Relaxed structures: HfTiGeSi3

In HfTiGeSi3, a fraction x of the Hf atoms was replaced by Zr. Every composition used one cell of 12 atoms with 2 of these sites, and the atoms and the lattice relaxed.

HfZrTi2Ge2Si6 (C2), relaxed in r2SCAN (VASP):
{"group": "C2", "cell": {"a": 8.793, "b": 8.561, "c": 4.984, "beta": 90.13}, "sites": [["Ge", "2a", 0, 0.1626, 0], ["Ge", "2b", 0, 0.6609, 0.5], ["Hf", "2a", 0, 0.4996, 0], ["Si", "2a", 0, 0.8388, 0], ["Si", "2b", 0, 0.3415, 0.5], ["Si", "4c", 0.2492, 0.4047, 0.7509], ["Si", "4c", 0.2492, 0.5917, 0.2489], ["Ti", "4c", 0.25, 0.252, 0.2499], ["Zr", "2b", 0, 0.9997, 0.5]]}

HfZrTi2Ge2Si6 (C2), relaxed in PBEsol (VASP):
{"group": "C2", "cell": {"a": 8.768, "b": 8.481, "c": 4.956, "beta": 90.07}, "sites": [["Ge", "2a", 0, 0.1638, 0], ["Ge", "2b", 0, 0.6627, 0.5], ["Hf", "2a", 0, 0.5001, 0], ["Si", "2a", 0, 0.8378, 0], ["Si", "2b", 0, 0.3397, 0.5], ["Si", "4c", 0.2494, 0.4072, 0.7507], ["Si", "4c", 0.2494, 0.5892, 0.2492], ["Ti", "4c", 0.25, 0.2516, 0.2499], ["Zr", "2b", 0, 0.0001, 0.5]]}
